Relaxed structures: TiCuAl4

The amount of Ge in TiCuAl4 was varied, by putting it in place of one Al atom in cells of 24 and 6 atoms. In each cell the atoms and the lattice relaxed.

Ge substituting for Al in TiCuAl4 (I4/mmm), 6.25% Ge, relaxed in PBEsol (GPAW):
{"group": "C2/m", "cell": {"a": 14.019, "b": 8.931, "c": 8.873, "beta": 128.34}, "sites": [["Al", "2a", 0, 0, 0], ["Al", "2c", 0, 0, 0.5], ["Al", "2d", 0, 0.5, 0.5], ["Al", "4e", 0.25, 0.25, 0], ["Al", "4f", 0.25, 0.25, 0.5], ["Al", "4i", 0.2483, 0, 0.7462], ["Al", "4i", 0.2499, 0.5, 0.7539], ["Al", "8j", 0.0007, 0.2488, 0.2607], ["Cu", "4i", 0.1254, 0, 0.8752], ["Cu", "4i", 0.1283, 0.5, 0.3829], ["Ge", "2b", 0, 0.5, 0], ["Ti", "4i", 0.1209, 0.5, 0.8782], ["Ti", "4i", 0.1251, 0, 0.3743]]}

Ge substituting for Al in TiCuAl4 (I4/mmm), 25% Ge, relaxed in PBEsol (GPAW):
6
Lattice="-3.1998 3.0992 2.769 3.0992 -3.1998 2.769 3.1188 3.1188 -2.8843" pbc="T T T"
Al 1.559 1.559 -1.442
Ti 0 0 0
Ge 1.509 1.509 1.327
Al 1.55 -1.6 1.385
Al -1.6 1.55 1.385
Cu -0.05 -0.05 2.769
